Relaxed structures: YScCSe

In YScCSe, every Se atom was replaced by S or Te. Each began in the structure of YScCSe, and the atoms and the lattice relaxed within its symmetry.

YScCSe (P63mc), relaxed in r2SCAN (our DFT code):
{"group": "P6_3mc", "cell": {"a": 3.642, "c": 12.773}, "sites": [["C", "2a", 0, 0, 0.3957], ["Sc", "2b", "1/3", "2/3", 0.3011], ["Se", "2b", "1/3", "2/3", 0.6592], ["Y", "2b", "1/3", "2/3", 0.9999]]}

YScCSe (P63mc), relaxed in LDA (GPAW):
{"group": "P6_3mc", "cell": {"a": 3.562, "c": 12.547}, "sites": [["C", "2a", 0, 0, 0.3952], ["Sc", "2b", "1/3", "2/3", 0.3008], ["Se", "2b", "1/3", "2/3", 0.6594], ["Y", "2b", "1/3", "2/3", 0.0005]]}

YScCSe (P63mc), relaxed in OFR2 (VASP):
{"group": "P6_3mc", "cell": {"a": 3.615, "c": 12.69}, "sites": [["C", "2a", 0, 0, 0.3957], ["Sc", "2b", "1/3", "2/3", 0.3009], ["Se", "2b", "1/3", "2/3", 0.6589], ["Y", "2b", "1/3", "2/3", 0.0004]]}

YScCSe (P63mc), relaxed in r2SCAN+rVV10+SOC (our DFT code):
{"group": "P6_3mc", "cell": {"a": 3.631, "c": 12.738}, "sites": [["C", "2a", 0, 0, 0.3956], ["Sc", "2b", "1/3", "2/3", 0.301], ["Se", "2b", "1/3", "2/3", 0.6592], ["Y", "2b", "1/3", "2/3", 0.0001]]}

YScCSe (P63mc), relaxed in HSE06 (our DFT code):
{"group": "P6_3mc", "cell": {"a": 3.631, "c": 12.754}, "sites": [["C", "2a", 0, 0, 0.3958], ["Sc", "2b", "1/3", "2/3", 0.3014], ["Se", "2b", "1/3", "2/3", 0.6592], ["Y", "2b", "1/3", "2/3", 0.9995]]}

YScCS (P63mc), relaxed in r2SCAN (our DFT code):
{"group": "P6_3mc", "cell": {"a": 3.583, "c": 12.419}, "sites": [["C", "2a", 0, 0, 0.3953], ["S", "2b", "1/3", "2/3", 0.6593], ["Sc", "2b", "1/3", "2/3", 0.2974], ["Y", "2b", "1/3", "2/3", 0.0039]]}

YScCS (P63mc), relaxed in OFR2 (VASP):
{"group": "P6_3mc", "cell": {"a": 3.56, "c": 12.337}, "sites": [["C", "2a", 0, 0, 0.3953], ["S", "2b", "1/3", "2/3", 0.659], ["Sc", "2b", "1/3", "2/3", 0.2971], ["Y", "2b", "1/3", "2/3", 0.0044]]}

YScCS (P63mc), relaxed in r2SCAN+rVV10+SOC (our DFT code):
{"group": "P6_3mc", "cell": {"a": 3.574, "c": 12.388}, "sites": [["C", "2a", 0, 0, 0.3952], ["S", "2b", "1/3", "2/3", 0.6593], ["Sc", "2b", "1/3", "2/3", 0.2973], ["Y", "2b", "1/3", "2/3", 0.004]]}

YScCTe (P63mc), relaxed in r2SCAN (our DFT code):
{"group": "P6_3mc", "cell": {"a": 3.73, "c": 13.515}, "sites": [["C", "2a", 0, 0, 0.3961], ["Sc", "2b", "1/3", "2/3", 0.3081], ["Te", "2b", "1/3", "2/3", 0.6591], ["Y", "2b", "1/3", "2/3", 0.9926]]}

YScCTe (P63mc), relaxed in LDA (GPAW):
{"group": "P6_3mc", "cell": {"a": 3.621, "c": 13.376}, "sites": [["C", "2a", 0, 0, 0.3951], ["Sc", "2b", "1/3", "2/3", 0.3091], ["Te", "2b", "1/3", "2/3", 0.6591], ["Y", "2b", "1/3", "2/3", 0.9926]]}

YScCTe (P63mc), relaxed in OFR2 (VASP):
{"group": "P6_3mc", "cell": {"a": 3.697, "c": 13.434}, "sites": [["C", "2a", 0, 0, 0.396], ["Sc", "2b", "1/3", "2/3", 0.3081], ["Te", "2b", "1/3", "2/3", 0.6587], ["Y", "2b", "1/3", "2/3", 0.9931]]}

YScCTe (P63mc), relaxed in r2SCAN+rVV10+SOC (our DFT code):
{"group": "P6_3mc", "cell": {"a": 3.716, "c": 13.485}, "sites": [["C", "2a", 0, 0, 0.3959], ["Sc", "2b", "1/3", "2/3", 0.3082], ["Te", "2b", "1/3", "2/3", 0.659], ["Y", "2b", "1/3", "2/3", 0.9927]]}

YScCTe (P63mc), relaxed in HSE06 (our DFT code):
{"group": "P6_3mc", "cell": {"a": 3.717, "c": 13.478}, "sites": [["C", "2a", 0, 0, 0.3961], ["Sc", "2b", "1/3", "2/3", 0.3082], ["Te", "2b", "1/3", "2/3", 0.659], ["Y", "2b", "1/3", "2/3", 0.9925]]}

YScCTe (P63mc), held on the lattice of YScCSe, relaxed in r2SCAN (our DFT code):
{"group": "P6_3mc", "cell": {"a": 3.642, "c": 12.774}, "sites": [["C", "2a", 0, 0, 0.3952], ["Sc", "2b", "1/3", "2/3", 0.3074], ["Te", "2b", "1/3", "2/3", 0.6593], ["Y", "2b", "1/3", "2/3", 0.9941]]}

YScCTe (P63mc), held on the lattice of YScCSe, relaxed in OFR2 (VASP):
{"group": "P6_3mc", "cell": {"a": 3.615, "c": 12.69}, "sites": [["C", "2a", 0, 0, 0.3951], ["Sc", "2b", "1/3", "2/3", 0.3072], ["Te", "2b", "1/3", "2/3", 0.659], ["Y", "2b", "1/3", "2/3", 0.9946]]}

YScCTe (P63mc), held on the lattice of YScCSe, relaxed in r2SCAN+rVV10+SOC (our DFT code):
{"group": "P6_3mc", "cell": {"a": 3.631, "c": 12.738}, "sites": [["C", "2a", 0, 0, 0.3951], ["Sc", "2b", "1/3", "2/3", 0.3074], ["Te", "2b", "1/3", "2/3", 0.6593], ["Y", "2b", "1/3", "2/3", 0.9942]]}

YScCTe (P63mc), held on the lattice of YScCSe, relaxed in HSE06 (our DFT code):
{"group": "P6_3mc", "cell": {"a": 3.631, "c": 12.753}, "sites": [["C", "2a", 0, 0, 0.3953], ["Sc", "2b", "1/3", "2/3", 0.3075], ["Te", "2b", "1/3", "2/3", 0.6591], ["Y", "2b", "1/3", "2/3", 0.994]]}
